Lu2SSeH2 (P-3m1)

This crystal was derived from Y2SSeH2 (P-3m1) by replacing Y by Lu.

Method
Structure relaxed by r2SCAN in our DFT code. Also run on that structure: the hybrid HSE06 (our DFT code) and the hybrid HISS+SOC (our DFT code). Relaxed separately: PBEsol (VASP).

Computing times, on virtual CPUs of a shared AMD EPYC server
Method | k-points | One run
r2SCAN (our DFT code) | 8×8×3 | 18 s on 1 CPU
PBEsol (VASP) | 8×8×3 | not given
SCAN (GPAW) | 8×8×3 | not given
HSE06 (our DFT code) | 4×4×2 | 21 s on 1 CPU
HISS+SOC (our DFT code) | 4×4×2 | 65 s on 2 CPUs
One run is the wall time to compute the 6-atom cell from scratch, at fixed geometry with those k-points, plus any analysis of its bands, orbitals and charges, which differs between methods.

The formation energy's elemental references include the S8 molecule. HISS is a doubly range-separated hybrid on PBE, with exact exchange only at middle range.

Structure
{"space_group": "P-3m1 (No. 164)", "abc_angstrom": [3.692, 3.692, 7.54], "angles": [90, 90, 120], "sites": [["H", "2d", 0.6667, 0.3333, 0.2555], ["S", "1b", 0, 0, 0.5], ["Se", "1a", 0, 0, 0], ["Lu", "2d", 0.3333, 0.6667, 0.259]]}

Stability
At 0 K, r2SCAN finds no imaginary vibration at the zone centre.

Properties
Property | Method and value
Band gap (eV) | r2SCAN gives 2.34, HSE06 gives 2.81, PBEsol gives 1.72, HISS+SOC gives 3.18
Formation energy (eV/atom) | r2SCAN gives −1.603, PBEsol gives −1.459
Volume per atom (Å³) | r2SCAN gives 14.83, PBEsol gives 14.36
Mean static permittivity | r2SCAN gives 16.1, PBEsol gives 15.9
Bulk modulus (GPa) | PBEsol gives 99
Harmonic-mean electron mass (m_e) | r2SCAN gives 0.294, PBEsol gives 0.248
Harmonic-mean hole mass (m_e) | r2SCAN gives 0.23, PBEsol gives 0.18
Long-wavelength refractive index | r2SCAN gives 2.77, PBEsol gives 2.99
Shear modulus (GPa) | PBEsol gives 80

In r2SCAN the gap is direct; the valence edge is mainly H s, Se p and S p; the conduction edge is mainly Lu d.